Relaxed structures: ZrFe2

In ZrFe2, every Fe atom was replaced by Mn, Co or Zn. Each began in the structure of ZrFe2, and the atoms and the lattice relaxed within its symmetry.

ZrCo2 (Fd-3m), spin-polarized, relaxed in PBE (VASP):
{"group": "Fd-3m", "origin": 2, "cell": {"a": 6.892}, "sites": [["Co", "16c", 0, 0, 0], ["Zr", "8b", 0.125, 0.125, 0.625]]}

ZrZn2 (Fd-3m), held on the lattice of ZrFe2, relaxed in PBE (VASP):
{"group": "Fd-3m", "origin": 2, "cell": {"a": 7.026}, "sites": [["Zn", "16c", 0, 0, 0], ["Zr", "8b", 0.125, 0.125, 0.625]]}
